RuCo2Ni2Si10 (R-3m)

The starting structure is that of NiSi2 (Fm-3m), with 2/5 of the Ni replaced by Co and 1/5 of the Ni replaced by Ru in one ordered arrangement.

Structure relaxed by PBEsol in the program VASP. Relaxed separately: the machine-learned potential SevenNet-0.

Computing times, on virtual CPUs of a shared server
Method | k-points | One run
PBEsol (VASP) | 9×9×9 | 3.5 min on 6 CPUs
SevenNet-0 | n/a | under 1 s on 1 CPU
One run is the wall time to compute the 15-atom cell from scratch, at fixed geometry with those k-points, plus any analysis of its bands, orbitals and charges, which differs between methods.

A machine-learned potential finds that this structure, once disturbed, distorts and gains at least 9 meV per atom. The density of states is a broadened average over interpolated bands, and can be 20% or more from the value at the Fermi level itself. The properties listed below are for a state with no moment on Co or Ni.

The crystal is trigonal, R-3m (No. 166, hexagonal axes), with a = 3.773 Å, c = 47.776 Å. Its sites are Si 6c (0, 0, 0.4503), 6c (0, 0, 0.2487), 6c (0, 0, 0.0524), 6c (0, 0, 0.3558), 6c (0, 0, 0.1501); Co 6c (0, 0, 0.4034); Ni 6c (0, 0, 0.1986); Ru 3a (0, 0, 0).

Property | PBEsol | SevenNet-0
Formation energy (eV/atom) | −0.500 | −0.429
Volume per atom (Å³) | 13.09 | 13.51
Bulk modulus (GPa) | n/a | 168
Density of states within 0.4 eV of E_F (states/eV per atom) | 0.26 | n/a

It has no band gap in PBEsol. The tight-binding model GFN1-xTB disagrees on the volume per atom, giving 14.65 Å³.

At 0 K, SevenNet-0 finds it unstable, with imaginary vibration in a supercell of 60 atoms (down to 114i cm⁻¹).